Relaxed structures: W2Mo5

The outermost plane of Mo on both faces of a (0001) film of W2Mo5 was replaced by Nb, Ta or Re. The film has 14 atoms in its cell. They relaxed, at the in-plane lattice that an earlier step gave it.

A (0001) film of W2Mo5, about 13 Å thick ({111} on the underlying cubic axes), relaxed in PBEsol (Quantum ESPRESSO):
14
Lattice="4.4305 0 0 -2.2152 3.8369 0 0 0 24.7723" pbc="T T F"
Mo 0 2.558 6.766
Mo 2.215 1.279 7.474
W 0 0 8.207
Mo 0 2.558 9.226
W 2.215 1.279 10.097
Mo 0 0 11.031
Mo 0 2.558 11.918
Mo 2.215 1.279 12.854
Mo 0 0 13.741
W 0 2.558 14.675
Mo 2.215 1.279 15.546
W 0 0 16.565
Mo 0 2.558 17.298
Mo 2.215 1.279 18.007

A (0001) film of W2Mo5, about 13 Å thick ({111} on the underlying cubic axes), with Nb for the outermost Mo, relaxed in PBEsol (Quantum ESPRESSO):
14
Lattice="4.4305 0 0 -2.2152 3.8369 0 0 0 24.2409" pbc="T T F"
Nb 0 2.558 6.378
Mo 2.215 1.279 7.222
W 0 0 7.949
Mo 0 2.558 8.978
W 2.215 1.279 9.832
Mo 0 0 10.78
Mo 0 2.558 11.642
Mo 2.215 1.279 12.599
Mo 0 0 13.461
W 0 2.558 14.408
Mo 2.215 1.279 15.263
W 0 0 16.292
Mo 0 2.558 17.019
Nb 2.215 1.279 17.863

A (0001) film of W2Mo5, about 13 Å thick ({111} on the underlying cubic axes), with Ta for the outermost Mo, relaxed in PBEsol (Quantum ESPRESSO):
14
Lattice="4.4305 0 0 -2.2152 3.8369 0 0 0 24.2409" pbc="T T F"
Ta 0 2.558 6.392
Mo 2.215 1.279 7.221
W 0 0 7.909
Mo 0 2.558 8.994
W 2.215 1.279 9.831
Mo 0 0 10.778
Mo 0 2.558 11.642
Mo 2.215 1.279 12.599
Mo 0 0 13.463
W 0 2.558 14.41
Mo 2.215 1.279 15.247
W 0 0 16.332
Mo 0 2.558 17.019
Ta 2.215 1.279 17.849

A (0001) film of W2Mo5, about 13 Å thick ({111} on the underlying cubic axes), with Re for the outermost Mo, relaxed in PBEsol (Quantum ESPRESSO):
14
Lattice="4.4305 0 0 -2.2152 3.8369 0 0 0 24.2409" pbc="T T F"
Re 0 2.558 6.544
Mo 2.215 1.279 7.172
W 0 0 7.905
Mo 0 2.558 8.969
W 2.215 1.279 9.828
Mo 0 0 10.748
Mo 0 2.558 11.671
Mo 2.215 1.279 12.57
Mo 0 0 13.493
W 0 2.558 14.413
Mo 2.215 1.279 15.272
W 0 0 16.336
Mo 0 2.558 17.069
Re 2.215 1.279 17.697
